Relaxed structures: Co3Ga

In Co3Ga, one Ga atom in 6 was replaced by Li, Al or Ge. All runs used one cell of 24 atoms, in which the atoms and the lattice relaxed.

Li substituting for Ga in Co3Ga (P63/mmc), 1 in 6, spin-polarized, relaxed in PBEsol (VASP):
{"group": "R32", "cell": {"a": 8.646, "c": 12.124}, "sites": [["Co", "9d", 0, 0.1684, 0], ["Co", "9e", 0, 0.4988, 0.5], ["Co", "18f", 0.0001, 0.1666, 0.3346], ["Co", "18f", 0.0029, 0.4997, 0.1669], ["Ga", "6c", 0, 0, 0.1666], ["Ga", "9d", 0, 0.6658, 0], ["Li", "3b", 0, 0, 0.5]]}

Al substituting for Ga in Co3Ga (P63/mmc), 1 in 6, spin-polarized, relaxed in PBEsol (VASP):
{"group": "R32", "cell": {"a": 8.67, "c": 12.132}, "sites": [["Al", "3b", 0, 0, 0.5], ["Co", "9d", 0, 0.1678, 0], ["Co", "9e", 0, 0.4987, 0.5], ["Co", "18f", 0.0003, 0.1683, 0.6665], ["Co", "18f", 0.0003, 0.4987, 0.1668], ["Ga", "6c", 0, 0, 0.167], ["Ga", "9d", 0, 0.666, 0]]}

Ge substituting for Ga in Co3Ga (P63/mmc), 1 in 6, spin-polarized, relaxed in PBEsol (VASP):
{"group": "R32", "cell": {"a": 8.669, "c": 12.122}, "sites": [["Co", "9d", 0, 0.4978, 0], ["Co", "9e", 0, 0.168, 0.5], ["Co", "18f", 0, 0.168, 0.8341], ["Co", "18f", 0.0003, 0.4993, 0.6664], ["Ga", "6c", 0, 0, 0.3328], ["Ga", "9e", 0, 0.6673, 0.5], ["Ge", "3a", 0, 0, 0]]}
